Relaxed structures: Hf2Zr3N5

One point defect at a time was put into Hf2Zr3N5: N vacancy (next to 6 Hf); Hf vacancy; N interstitial. The perfect cell has 30 atoms. Its lattice was held, and the atoms relaxed.

A neutral N vacancy (next to 6 Hf) in Hf2Zr3N5 (C2/m), 30-atom cell, relaxed in PBE:
{"group": "C2/m", "cell": {"a": 5.603, "b": 9.71, "c": 13.343, "beta": 98.0}, "sites": [["Hf", "4i", 0.1906, 0, 0.6001], ["Hf", "8j", 0.2048, 0.3286, 0.6001], ["N", "4h", 0, 0.1668, 0.5], ["N", "4i", 0.1025, 0, 0.3038], ["N", "4i", 0.1988, 0.5, 0.1004], ["N", "8j", 0.1005, 0.3337, 0.3036], ["N", "8j", 0.201, 0.1659, 0.1011], ["Zr", "2a", 0, 0, 0], ["Zr", "4g", 0, 0.3324, 0], ["Zr", "4i", 0.1001, 0.5, 0.7983], ["Zr", "8j", 0.0996, 0.1667, 0.7987]]}

A neutral Hf vacancy in Hf2Zr3N5 (C2/m), 30-atom cell, relaxed in PBE:
29
Lattice="-4.8522 -2.8014 0.0025 4.8536 -2.8038 -0.0012 1.6123 0.9309 13.2126" pbc="T T T"
Zr -4.842 -2.796 0.031
Zr -1.629 -2.795 0.01
Zr 1.619 -2.818 0.009
N -3.234 -1.867 1.317
N 0 -1.872 1.357
N 3.233 -1.868 1.356
Zr 0.055 -3.77 2.686
Zr -1.675 -0.967 2.689
Zr 1.616 -0.872 2.685
N -1.536 -2.851 3.984
N 1.616 -2.709 3.983
N -0.084 -0.048 3.982
Hf -0.001 -1.871 5.268
Hf 3.233 -1.869 5.266
N -0.081 -3.692 6.654
N 1.615 -1.028 6.653
N -1.541 -0.89 6.654
Hf 1.617 -2.854 7.888
Hf -1.662 -2.778 7.89
Hf 0.041 0.023 7.885
N -3.24 -1.871 9.191
N 0 -1.872 9.167
N 3.233 -1.868 9.166
Zr -1.631 -0.942 10.542
Zr 0.009 -3.747 10.559
Zr 1.613 -0.923 10.558
N -1.621 -2.809 11.893
N 1.61 -2.803 11.892
N -0.002 -0.001 11.892

A neutral N interstitial in Hf2Zr3N5 (C2/m), 30-atom cell, relaxed in PBE:
31
Lattice="-4.8522 -2.8014 0.0025 4.8536 -2.8038 -0.0012 1.6123 0.9309 13.2126" pbc="T T T"
N -1.367 -4.527 1.206
N -3.232 -2.16 1.21
N -0.251 -1.72 1.208
N 1.615 -2.805 1.986
Zr -0.003 -3.739 2.684
Zr -1.619 -0.937 2.683
Zr 1.614 -0.934 2.682
N -1.619 -2.804 4.031
N -0.003 -0.001 4.03
N 1.613 -2.806 4.333
Hf -3.238 -1.879 5.341
Hf -0.011 -1.865 5.34
Hf 3.239 -1.867 5.335
N -0.004 -3.74 6.653
N -1.617 -0.939 6.654
N 1.613 -0.932 6.653
Hf 1.618 -2.803 7.947
Hf -1.62 -2.807 7.958
Hf 4.848 -2.804 7.956
N -3.238 -1.874 9.18
N -0.006 -1.868 9.179
N 3.237 -1.869 9.195
Zr 0.004 -3.735 10.523
Zr -1.62 -0.942 10.522
Zr 1.61 -0.933 10.52
N -1.62 -2.828 11.849
N 1.638 -2.792 11.849
N 4.83 -2.793 11.847
Zr -3.237 -1.868 13.154
Zr -0.001 -1.87 13.153
Zr 3.233 -1.871 13.161
